Trigonal Ta2CrRh9 from first principles

Ta2CrRh9 was built from TaRh3 (Pm-3m) by replacing 33.3% of the Ta by Zr in an ordered pattern, then replacing Zr by Cr.

How was it computed?
The geometry is from r2SCAN (500 eV cutoff) under symmetry constraints. Values from PBEsol and the machine-learned potential PET-OMat-S follow a separate relaxation.

Computing times, on virtual CPUs of a shared AMD EPYC server
Method | k-points | One run
r2SCAN | 7×7×5 | 2.2 min on 1 CPU
PBEsol | 7×7×5 | 80 s on 1 CPU
r2SCAN+rVV10 | 7×7×5 | 63 s on 1 CPU
PET-OMat-S | n/a | under 1 s on 1 CPU
One run is the wall time to compute the 12-atom cell from scratch, at fixed geometry with those k-points, plus any analysis of its bands, orbitals and charges, which differs between methods.

r2SCAN tends to overstate a metal's moments. Bulk Ta2CrRh9 was computed with parallel spins. At its relaxed geometry under PBEsol, the lower of two antiparallel starts ends within 15 meV per magnetic atom, so the true order is left open. That test may not hold for r2SCAN, which finds much larger moments.

Where are the atoms?
data_Ta2CrRh9
_symmetry_space_group_name_H-M 'P-3m1'
_symmetry_Int_Tables_number 164
_cell_length_a 5.433
_cell_length_b 5.433
_cell_length_c 6.658
_cell_angle_alpha 90
_cell_angle_beta 90
_cell_angle_gamma 120
loop_
_atom_site_label
_atom_site_fract_x
_atom_site_fract_y
_atom_site_fract_z
Rh1 0 0.5 0
Rh2 0.1661 0.3322 0.3322
Cr1 0 0 0
Ta1 0.6667 0.3333 0.3378

What does the calculation predict?
Formation energy (eV/atom): r2SCAN gives −0.455, PBEsol gives −0.424, PET-OMat-S gives −0.425
Spin moment per atom (μB): r2SCAN gives 0.17, PBEsol gives 0.08
Volume per atom (Å³): r2SCAN gives 14.18, PBEsol gives 13.88, PET-OMat-S gives 14.37
Bulk modulus (GPa): PBEsol gives 283, PET-OMat-S gives 239

It has no band gap in r2SCAN, and the states at the Fermi level are mainly Rh d.

What is known of its stability?
At 0 K, r2SCAN finds no imaginary vibration at the zone centre.